Relaxed structures: RuAl

In RuAl, every Al atom was replaced by Si, Sc or Ga. Each began in the structure of RuAl, and the atoms and the lattice relaxed within its symmetry.

RuAl (Pm-3m), relaxed in rVV10 (Quantum ESPRESSO):
{"group": "Pm-3m", "cell": {"a": 3.023}, "sites": [["Al", "1a", 0, 0, 0], ["Ru", "1b", 0.5, 0.5, 0.5]]}

RuSi (Pm-3m), relaxed in rVV10 (Quantum ESPRESSO):
{"group": "Pm-3m", "cell": {"a": 2.954}, "sites": [["Ru", "1b", 0.5, 0.5, 0.5], ["Si", "1a", 0, 0, 0]]}

RuSc (Pm-3m), relaxed in rVV10 (Quantum ESPRESSO):
{"group": "Pm-3m", "cell": {"a": 3.224}, "sites": [["Ru", "1b", 0.5, 0.5, 0.5], ["Sc", "1a", 0, 0, 0]]}

RuSc (Pm-3m), relaxed in LDA (SIESTA):
{"group": "Pm-3m", "cell": {"a": 3.142}, "sites": [["Ru", "1b", 0.5, 0.5, 0.5], ["Sc", "1a", 0, 0, 0]]}

RuGa (Pm-3m), relaxed in rVV10 (Quantum ESPRESSO):
{"group": "Pm-3m", "cell": {"a": 3.044}, "sites": [["Ga", "1a", 0, 0, 0], ["Ru", "1b", 0.5, 0.5, 0.5]]}

RuGa (Pm-3m), held on the lattice of RuAl, relaxed in PBE (VASP):
{"group": "Pm-3m", "cell": {"a": 3.003}, "sites": [["Ga", "1a", 0, 0, 0], ["Ru", "1b", 0.5, 0.5, 0.5]]}

RuGa (Pm-3m), held on the lattice of RuAl, relaxed in rVV10 (Quantum ESPRESSO):
{"group": "Pm-3m", "cell": {"a": 3.023}, "sites": [["Ga", "1a", 0, 0, 0], ["Ru", "1b", 0.5, 0.5, 0.5]]}

RuGa (Pm-3m), held on the lattice of RuAl, relaxed in LDA (SIESTA):
{"group": "Pm-3m", "cell": {"a": 2.956}, "sites": [["Ga", "1a", 0, 0, 0], ["Ru", "1b", 0.5, 0.5, 0.5]]}
